Relaxed structures: LaPdGe2Si

Superlattices of LaPdGe2Si and LaCoGe2Si were built with (001) interfaces. Each has n planes of Pd and then n of Co, and n was varied. Indices refer to the conventional cell of the ordered crystal (I4mm). Each stands free: its atoms and lattice relaxed, so the two kinds of layer share one in-plane lattice. The two pure crystals are given unstrained, in the same structure.

LaPdGe2Si (I4mm), relaxed in r2SCAN:
{"group": "I4mm", "cell": {"a": 4.48, "c": 9.75}, "sites": [["Ge", "4b", 0, 0.5, 0.2617], ["La", "2a", 0, 0, 0.0025], ["Pd", "2a", 0, 0, 0.644], ["Si", "2a", 0, 0, 0.3996]]}

LaPdGe2Si (I4mm), relaxed in PBEsol:
{"group": "I4mm", "cell": {"a": 4.436, "c": 9.701}, "sites": [["Ge", "4b", 0, 0.5, 0.2615], ["La", "2a", 0, 0, 0.0014], ["Pd", "2a", 0, 0, 0.644], ["Si", "2a", 0, 0, 0.4011]]}

La2CoPdGe4Si2 (P4mm), 1 + 1 superlattice, relaxed in PBEsol:
{"group": "P4mm", "cell": {"a": 4.338, "c": 9.732}, "sites": [["Co", "1b", 0.5, 0.5, 0.1504], ["Ge", "2c", 0, 0.5, 0.2484], ["Ge", "2c", 0, 0.5, 0.7663], ["La", "1a", 0, 0, 0.0038], ["La", "1b", 0.5, 0.5, 0.4883], ["Pd", "1a", 0, 0, 0.6427], ["Si", "1a", 0, 0, 0.4005], ["Si", "1b", 0.5, 0.5, 0.924]]}

La2CoPdGe4Si2 (P4mm), 2 + 2 superlattice, relaxed in r2SCAN:
{"group": "P4mm", "cell": {"a": 4.383, "c": 19.542}, "sites": [["Co", "1a", 0, 0, 0.3231], ["Co", "1b", 0.5, 0.5, 0.0782], ["Ge", "2c", 0, 0.5, 0.128], ["Ge", "2c", 0, 0.5, 0.3714], ["Ge", "2c", 0, 0.5, 0.6297], ["Ge", "2c", 0, 0.5, 0.8857], ["La", "1a", 0, 0, 0.0046], ["La", "1a", 0, 0, 0.4925], ["La", "1b", 0.5, 0.5, 0.2461], ["La", "1b", 0.5, 0.5, 0.7509], ["Pd", "1a", 0, 0, 0.8233], ["Pd", "1b", 0.5, 0.5, 0.5685], ["Si", "1a", 0, 0, 0.2101], ["Si", "1a", 0, 0, 0.7011], ["Si", "1b", 0.5, 0.5, 0.4467], ["Si", "1b", 0.5, 0.5, 0.9646]]}

La2CoPdGe4Si2 (P4mm), 2 + 2 superlattice, relaxed in PBEsol:
{"group": "P4mm", "cell": {"a": 4.342, "c": 19.421}, "sites": [["Co", "1a", 0, 0, 0.3231], ["Co", "1b", 0.5, 0.5, 0.0783], ["Ge", "2c", 0, 0.5, 0.1278], ["Ge", "2c", 0, 0.5, 0.3711], ["Ge", "2c", 0, 0.5, 0.6298], ["Ge", "2c", 0, 0.5, 0.8858], ["La", "1a", 0, 0, 0.0045], ["La", "1a", 0, 0, 0.4923], ["La", "1b", 0.5, 0.5, 0.2461], ["La", "1b", 0.5, 0.5, 0.7506], ["Pd", "1a", 0, 0, 0.8233], ["Pd", "1b", 0.5, 0.5, 0.5684], ["Si", "1a", 0, 0, 0.2099], ["Si", "1a", 0, 0, 0.7017], ["Si", "1b", 0.5, 0.5, 0.4471], ["Si", "1b", 0.5, 0.5, 0.9648]]}

LaCoGe2Si (I4mm), relaxed in PBEsol:
{"group": "I4mm", "cell": {"a": 4.266, "c": 9.63}, "sites": [["Co", "2a", 0, 0, 0.65], ["Ge", "4b", 0, 0.5, 0.2519], ["La", "2a", 0, 0, 0.9946], ["Si", "2a", 0, 0, 0.4213]]}
